W2Co2CSe (Pmn21)

The starting structure is that of CoWP (Pnma), with P replaced by equal parts of C and Se in one ordered arrangement.

Structure relaxed by PBEsol in a DFT program.

Computing times, on virtual CPUs of a shared Intel Xeon (Granite Rapids) server
Method | k-points | One run
PBEsol | 8×6×5 | 73 s on 6 CPUs
One run is the wall time to compute the 12-atom cell from scratch, at fixed geometry with those k-points, plus any analysis of its bands, orbitals and charges, which differs between methods.

The density of states is a broadened average over interpolated bands, and can be 20% or more from the value at the Fermi level itself. The properties listed below are for a state with no moment on Co. The formation energy's elemental references include diamond-cubic C.

{"space_group": "Pmn21 (No. 31)", "abc_angstrom": [3.818, 5.551, 6.696], "angles": [90, 90, 90], "sites": [["C", "2a", 0, 0.0233, 0.1332], ["Co", "2a", 0, 0.1105, 0.4127], ["Co", "2a", 0, 0.6783, 0.0734], ["Se", "2a", 0, 0.4999, 0.3683], ["W", "2a", 0, 0.1723, 0.8447], ["W", "2a", 0, 0.7441, 0.6676]]}

In PBEsol it is unstable against its elements.

Formation energy (eV/atom): PBEsol gives 0.274
Volume per atom (Å³): PBEsol gives 11.83
Density of states within 0.4 eV of E_F (states/eV per atom): PBEsol gives 0.69

It has no band gap in PBEsol, and the states at the Fermi level are mainly Co d and W d. The machine-learned potential SevenNet-l3i5 has no result, as its cell changes shape by over a third as it relaxes.